Crystal record: Ti3Nb2VGeSi2 (Amm2)

Ti3Nb2VGeSi2 was derived from Ti3Nb3GeSi2 (P-62m) by replacing 33.3% of the Nb by Ta in an ordered pattern, then replacing Ta by V.

r2SCAN: meta-GGA DFT (our DFT code), gave the structure
HSE06: hybrid DFT (our DFT code), at the r2SCAN geometry
PBEsol: plane-wave DFT (our DFT code), relaxed for itself
PET-MAD-S 1.6: machine-learned potential, relaxed for itself

Computing times, on virtual CPUs of a shared AMD EPYC server
Method | k-points | One run
r2SCAN (our DFT code) | 5×5×9 | 60 s on 1 CPU
r2SCAN (VASP) | 5×5×9 | not given
PBEsol (our DFT code) | 5×5×9 | 46 s on 1 CPU
mTASK (VASP) | 5×5×9 | not given
HSE06 (our DFT code) | 5×5×9 | 85 s on 4 CPUs
HSE03 (our DFT code) | 5×5×9 | 84 s on 4 CPUs
PET-MAD-S 1.6 | n/a | under 1 s on 1 CPU
One run is the wall time to compute the 9-atom cell from scratch, at fixed geometry with those k-points, plus any analysis of its bands, orbitals and charges, which differs between methods.

HSE06 tends to make a metal's bands too wide and its moments too large, so a GGA is often nearer to measurement. The density of states is a broadened average over interpolated bands, and can be 20% or more from the value at the Fermi level itself.

Method | Formation energy (eV/atom) | Volume per atom (Å³) | Bulk modulus (GPa) | Density of states at E_F (states/eV per atom)
r2SCAN | −0.599 | 15.65 | n/a | 0.79
HSE06 | n/a | n/a | n/a | 0.49
PBEsol | −0.602 | 15.32 | n/a | 0.86
PET-MAD-S 1.6 | −0.617 | 15.68 | 162 | n/a

It has no band gap in r2SCAN. It has none in HSE06 or HSE03 either.

At 0 K, PET-MAD-S 1.6 finds no imaginary vibration in a supercell of 18 atoms.

data_Ti3Nb2VGeSi2
_symmetry_space_group_name_H-M 'Amm2'
_symmetry_Int_Tables_number 38
_cell_length_a 3.495
_cell_length_b 11.81
_cell_length_c 6.826
_cell_angle_alpha 90
_cell_angle_beta 90
_cell_angle_gamma 90
loop_
_atom_site_label
_atom_site_fract_x
_atom_site_fract_y
_atom_site_fract_z
Si1 0 0.3365 0.0022
Ti1 0 0 0.2624
Ti2 0 0.37 0.3691
Ge1 0.5 0 0.9971
V1 0.5 0 0.5784
Nb1 0.5 0.2078 0.2097